Relaxed structures: In6PAs3Sb2

In In6PAs3Sb2, one In atom in 18 (site 1 of 6) was replaced by Cd or Sn. All runs used one cell of 36 atoms, in which the atoms and the lattice relaxed.

Cd substituting for In (site 1 of 6) in In6PAs3Sb2 (P3m1), 1 in 18, spin-polarized, relaxed in PBE (GPAW):
{"group": "P31m", "cell": {"a": 7.653, "c": 21.924}, "sites": [["As", "1a", 0, 0, 0.6566], ["As", "2b", "1/3", "2/3", 0.6564], ["As", "3c", 0, 0.3348, 0.3338], ["As", "3c", 0, 0.667, 0.4951], ["Cd", "1a", 0, 0, 0.0658], ["In", "1a", 0, 0, 0.5343], ["In", "2b", "1/3", "2/3", 0.0581], ["In", "2b", "1/3", "2/3", 0.5339], ["In", "3c", 0, 0.3329, 0.2114], ["In", "3c", 0, 0.3335, 0.6957], ["In", "3c", 0, 0.6643, 0.8789], ["In", "3c", 0, 0.6677, 0.3728], ["P", "1a", 0, 0, 0.1804], ["P", "2b", "1/3", "2/3", 0.1757], ["Sb", "3c", 0, 0.3315, 0.8264], ["Sb", "3c", 0, 0.6754, 0.0075]]}

Sn substituting for In (site 1 of 6) in In6PAs3Sb2 (P3m1), 1 in 18, relaxed in PBE (GPAW):
{"group": "P31m", "cell": {"a": 7.741, "c": 21.689}, "sites": [["As", "1a", 0, 0, 0.6577], ["As", "2b", "1/3", "2/3", 0.6575], ["As", "3c", 0, 0.3321, 0.3352], ["As", "3c", 0, 0.6664, 0.4962], ["In", "1a", 0, 0, 0.5331], ["In", "2b", "1/3", "2/3", 0.0617], ["In", "2b", "1/3", "2/3", 0.5331], ["In", "3c", 0, 0.3336, 0.6934], ["In", "3c", 0, 0.3354, 0.2126], ["In", "3c", 0, 0.6659, 0.3727], ["In", "3c", 0, 0.6694, 0.8753], ["P", "1a", 0, 0, 0.1771], ["P", "2b", "1/3", "2/3", 0.179], ["Sb", "3c", 0, 0.3353, 0.8268], ["Sb", "3c", 0, 0.6637, 0.0079], ["Sn", "1a", 0, 0, 0.0586]]}
